Relaxed structures: HfTiMo2N4

Films of HfTiMo2N4 with (010) faces were cut to different thicknesses. Each has the bulk's composition, and bare surfaces. Indices refer to the conventional cell of the ordered crystal (C2/m). On the hexagonal axes of the simpler crystal in which Ti and Hf aren't told apart, (010) is of the type {11-20}. The in-plane lattice was held at the bulk's, and all atoms relaxed.

HfTiMo2N4 (C2/m), relaxed in PBEsol:
{"group": "C2/m", "cell": {"a": 12.327, "b": 2.89, "c": 4.993, "beta": 113.75}, "sites": [["Hf", "2d", 0, 0.5, 0.5], ["Mo", "4i", 0.2482, 0, 0.2371], ["N", "4i", 0.1224, 0.5, 0.9638], ["N", "4i", 0.1287, 0, 0.4574], ["Ti", "2a", 0, 0, 0]]}

HfTiMo2N4 (C2/m), relaxed in r2SCAN+rVV10:
{"group": "C2/m", "cell": {"a": 12.291, "b": 2.929, "c": 5.046, "beta": 114.08}, "sites": [["Hf", "2d", 0, 0.5, 0.5], ["Mo", "4i", 0.2482, 0, 0.2227], ["N", "4i", 0.1197, 0.5, 0.9637], ["N", "4i", 0.1301, 0, 0.4623], ["Ti", "2a", 0, 0, 0]]}

The (010) surface of HfTiMo2N4 (C2/m), 4.3 Å film, relaxed in r2SCAN:
24
Lattice="11.2279 -0.0036 0 -0.0134 5.0635 0 0 0 15.8918" pbc="T T F"
Hf -0.007 2.532 6.295
N 7.004 1.047 6.538
N 4.211 4.013 6.538
N 1.391 0.982 6.612
N 9.824 4.078 6.612
Mo 8.472 2.403 6.727
Ti 5.607 2.53 6.653
Mo 2.742 2.657 6.727
Ti 0 0 7.946
Hf 5.614 -0.002 7.946
Mo 8.482 0.085 7.946
N 4.21 1.646 7.946
N 9.987 1.676 7.946
N 1.227 3.384 7.946
N 7.005 3.414 7.946
Mo 2.732 4.975 7.946
Mo 8.472 2.403 9.164
Ti 5.607 2.53 9.239
Mo 2.742 2.657 9.164
N 1.391 0.982 9.28
N 9.824 4.078 9.28
N 7.004 1.047 9.354
N 4.211 4.013 9.354
Hf -0.007 2.532 9.597

The (010) surface of HfTiMo2N4 (C2/m), 4.3 Å film, relaxed in PBEsol:
24
Lattice="11.2826 -0.0002 0 -0.012 4.993 0 0 0 15.8918" pbc="T T F"
Hf -0.006 2.496 6.358
N 1.415 0.954 6.618
N 7.045 1.027 6.554
Ti 5.636 2.496 6.613
N 4.226 3.965 6.554
N 9.856 4.038 6.619
Mo 8.47 2.419 6.727
Mo 2.801 2.573 6.727
Ti 0 0 7.946
Hf 5.641 0 7.946
Mo 8.523 0.035 7.946
N 4.25 1.66 7.946
N 9.986 1.662 7.946
N 1.285 3.331 7.945
N 7.02 3.332 7.946
Mo 2.748 4.958 7.945
Mo 8.469 2.42 9.164
Mo 2.801 2.573 9.164
N 1.415 0.954 9.273
N 7.044 1.027 9.337
Ti 5.635 2.496 9.279
N 4.226 3.965 9.337
N 9.856 4.039 9.274
Hf -0.006 2.497 9.533

The (010) surface of HfTiMo2N4 (C2/m), 4.3 Å film, relaxed in r2SCAN+rVV10:
24
Lattice="11.2219 -0.0028 0 -0.0131 5.0457 0 0 0 15.8918" pbc="T T F"
Hf -0.007 2.523 6.295
N 7 1.04 6.539
N 4.208 4.003 6.539
N 1.39 0.972 6.612
Ti 5.604 2.521 6.646
N 9.819 4.07 6.612
Mo 8.466 2.402 6.728
Mo 2.743 2.641 6.728
Ti 0 0 7.946
Hf 5.611 -0.001 7.946
Mo 8.477 0.083 7.946
N 4.211 1.644 7.946
N 9.981 1.674 7.946
N 1.227 3.369 7.946
N 6.998 3.399 7.946
Mo 2.732 4.959 7.946
Mo 8.466 2.402 9.164
Ti 5.604 2.521 9.246
Mo 2.743 2.641 9.164
N 1.39 0.972 9.28
N 9.819 4.07 9.28
N 7 1.04 9.353
N 4.208 4.003 9.353
Hf -0.007 2.523 9.597

The (010) surface of HfTiMo2N4 (C2/m), 5.8 Å film, relaxed in r2SCAN:
32
Lattice="11.2279 -0.0036 0 -0.0134 5.0635 0 0 0 17.3366" pbc="T T F"
Hf -0.005 2.532 6.098
N 1.489 1.069 6.429
N 9.727 3.989 6.429
N 6.964 1.011 6.777
Ti 5.608 2.53 6.784
N 4.252 4.049 6.777
Mo 2.86 2.532 7.044
Mo 8.356 2.527 7.045
N 10.043 1.51 7.406
N 1.173 3.549 7.409
Ti 0.001 0 7.6
Mo 2.75 0.032 7.705
Mo 8.467 5.028 7.704
Hf 5.615 -0.002 8.06
N 4.415 1.729 8.146
N 6.8 3.331 8.146
N 1.192 0.801 9.191
N 10.021 4.259 9.19
Hf -0.008 2.532 9.277
Mo 2.858 2.498 9.632
Mo 8.355 2.562 9.633
Ti 5.606 2.53 9.737
N 6.792 1.017 9.931
N 4.42 4.045 9.928
Mo 8.479 0 10.292
Mo 2.734 5.061 10.292
Ti -0.001 0 10.553
N 9.871 1.515 10.559
N 1.342 3.545 10.56
N 4.118 1.46 10.907
N 7.095 3.601 10.908
Hf 5.613 -0.002 11.238

The (010) surface of HfTiMo2N4 (C2/m), 5.8 Å film, relaxed in PBEsol:
32
Lattice="11.2826 -0.0002 0 -0.012 4.993 0 0 0 17.3366" pbc="T T F"
Hf -0.005 2.496 6.269
N 1.474 0.995 6.526
N 9.798 3.996 6.526
N 7.03 1.017 6.682
Ti 5.636 2.496 6.718
N 4.242 3.976 6.682
Mo 2.851 2.502 6.957
Mo 8.421 2.49 6.958
N 10.05 1.546 7.632
N 1.222 3.446 7.633
Ti 0.001 0 7.738
Mo 2.766 0.019 7.785
Mo 8.506 4.973 7.784
Hf 5.642 0 7.926
N 4.35 1.68 8.051
N 6.921 3.312 8.051
N 1.286 0.816 9.285
N 9.985 4.177 9.285
Hf -0.007 2.496 9.411
Mo 2.869 2.477 9.552
Ti 5.635 2.497 9.599
Mo 8.4 2.516 9.553
N 6.868 0.95 9.705
N 4.402 4.044 9.703
Mo 8.497 0.006 10.379
Mo 2.773 4.987 10.379
Ti -0.001 0 10.618
N 9.888 1.479 10.654
N 1.382 3.514 10.654
N 4.162 1.501 10.81
N 7.108 3.493 10.81
Hf 5.641 0 11.068

The (010) surface of HfTiMo2N4 (C2/m), 5.8 Å film, relaxed in r2SCAN+rVV10:
32
Lattice="11.2219 -0.0028 0 -0.0131 5.0457 0 0 0 17.3366" pbc="T T F"
Hf -0.007 2.523 6.12
N 1.484 1.053 6.439
N 9.725 3.99 6.439
N 6.96 1.01 6.755
Ti 5.605 2.522 6.763
N 4.249 4.033 6.756
Mo 2.857 2.522 7.028
Mo 8.352 2.521 7.029
N 10.037 1.521 7.449
N 1.172 3.522 7.448
Ti 0 0 7.626
Mo 2.746 0.028 7.717
Mo 8.462 5.015 7.717
Hf 5.611 -0.001 8.039
N 4.399 1.719 8.134
N 6.809 3.324 8.134
N 1.205 0.802 9.202
N 10.004 4.241 9.202
Hf -0.007 2.523 9.298
Mo 2.858 2.493 9.619
Mo 8.351 2.549 9.619
Ti 5.604 2.521 9.711
N 6.79 0.997 9.888
N 4.419 4.045 9.889
Mo 2.748 -0.001 10.308
Mo 8.474 -0.002 10.308
Ti 0 0 10.574
N 9.866 1.509 10.581
N 1.342 3.534 10.581
N 4.121 1.469 10.898
N 7.088 3.574 10.898
Hf 5.611 -0.002 11.216

The (010) surface of HfTiMo2N4 (C2/m), 7.2 Å film, relaxed in r2SCAN:
40
Lattice="11.2279 -0.0036 0 -0.0134 5.0635 0 0 0 18.7814" pbc="T T F"
Hf -0.007 2.532 6.246
N 7.02 1.08 6.525
N 4.195 3.98 6.525
N 1.409 0.963 6.595
Ti 5.607 2.53 6.581
N 9.805 4.096 6.595
Mo 8.464 2.485 6.828
Mo 2.751 2.575 6.828
Ti 0 0 7.671
Hf 5.614 -0.002 7.712
N 9.993 1.634 7.827
N 1.222 3.425 7.827
N 4.258 1.658 7.918
N 6.956 3.402 7.918
Mo 8.468 0.021 7.994
Mo 2.746 5.039 7.994
N 1.311 0.809 9.391
N 6.898 0.901 9.391
Hf -0.007 2.532 9.391
Mo 2.903 2.472 9.391
Ti 5.607 2.53 9.391
Mo 8.312 2.588 9.391
N 4.316 4.159 9.391
N 9.904 4.251 9.391
Mo 8.468 0.021 10.787
Mo 2.746 5.039 10.787
N 4.258 1.658 10.863
N 6.956 3.402 10.863
N 9.993 1.634 10.954
N 1.222 3.425 10.954
Ti 0 0 11.11
Hf 5.614 -0.002 11.07
Mo 8.464 2.485 11.954
Mo 2.751 2.575 11.954
N 1.409 0.963 12.186
Ti 5.607 2.53 12.201
N 9.805 4.096 12.186
N 7.02 1.08 12.257
N 4.195 3.98 12.257
Hf -0.007 2.532 12.536

The (010) surface of HfTiMo2N4 (C2/m), 7.2 Å film, relaxed in PBEsol:
40
Lattice="11.2826 -0.0002 0 -0.012 4.993 0 0 0 18.7814" pbc="T T F"
Hf -0.006 2.496 6.365
N 1.41 0.921 6.62
N 7.077 1.048 6.591
Ti 5.636 2.496 6.593
N 4.193 3.944 6.591
N 9.861 4.072 6.621
Mo 2.812 2.445 6.792
Mo 8.459 2.548 6.792
Hf 5.641 0 7.795
Ti 0 0 7.88
Mo 2.795 0.002 7.858
N 9.934 1.642 7.86
N 1.337 3.35 7.86
Mo 8.476 4.991 7.858
N 4.272 1.665 7.96
N 6.999 3.328 7.96
N 1.354 0.762 9.391
N 7.012 0.865 9.391
Hf -0.006 2.496 9.391
Mo 2.874 2.452 9.391
Ti 5.635 2.496 9.391
Mo 8.396 2.541 9.391
N 4.259 4.128 9.391
N 9.917 4.231 9.391
N 4.272 1.665 10.821
N 6.999 3.328 10.821
Ti 0 0 10.902
Mo 2.795 0.002 10.923
N 9.934 1.642 10.921
N 1.337 3.351 10.921
Mo 8.476 4.991 10.923
Hf 5.641 0 10.986
Mo 2.812 2.445 11.99
Mo 8.458 2.547 11.99
N 1.41 0.921 12.161
N 7.077 1.048 12.19
Ti 5.635 2.496 12.188
N 4.193 3.944 12.19
N 9.86 4.072 12.161
Hf -0.006 2.497 12.416

The (010) surface of HfTiMo2N4 (C2/m), 7.2 Å film, relaxed in r2SCAN+rVV10:
40
Lattice="11.2219 -0.0028 0 -0.0131 5.0457 0 0 0 18.7814" pbc="T T F"
Hf -0.007 2.523 6.247
N 7.018 1.072 6.528
N 4.191 3.971 6.528
N 1.406 0.956 6.6
Ti 5.604 2.521 6.577
N 9.803 4.087 6.6
Mo 8.458 2.481 6.827
Mo 2.751 2.561 6.827
Ti 0 0 7.686
Hf 5.611 -0.001 7.72
N 9.979 1.633 7.836
N 1.23 3.41 7.836
N 4.256 1.656 7.924
N 6.953 3.387 7.924
Mo 8.463 0.019 7.993
Mo 2.746 5.024 7.993
N 1.305 0.804 9.391
N 6.896 0.896 9.391
Hf -0.007 2.523 9.391
Mo 2.895 2.468 9.391
Ti 5.604 2.521 9.391
Mo 8.314 2.575 9.391
N 4.313 4.147 9.391
N 9.904 4.239 9.391
Mo 8.463 0.019 10.788
Mo 2.746 5.024 10.788
N 9.979 1.633 10.945
N 4.256 1.656 10.857
N 1.23 3.41 10.945
N 6.953 3.387 10.857
Ti 0 0 11.096
Hf 5.611 -0.001 11.062
Mo 8.458 2.481 11.955
Mo 2.751 2.561 11.955
N 1.406 0.956 12.182
Ti 5.604 2.521 12.205
N 9.803 4.087 12.182
N 7.018 1.072 12.253
N 4.191 3.971 12.253
Hf -0.007 2.523 12.535
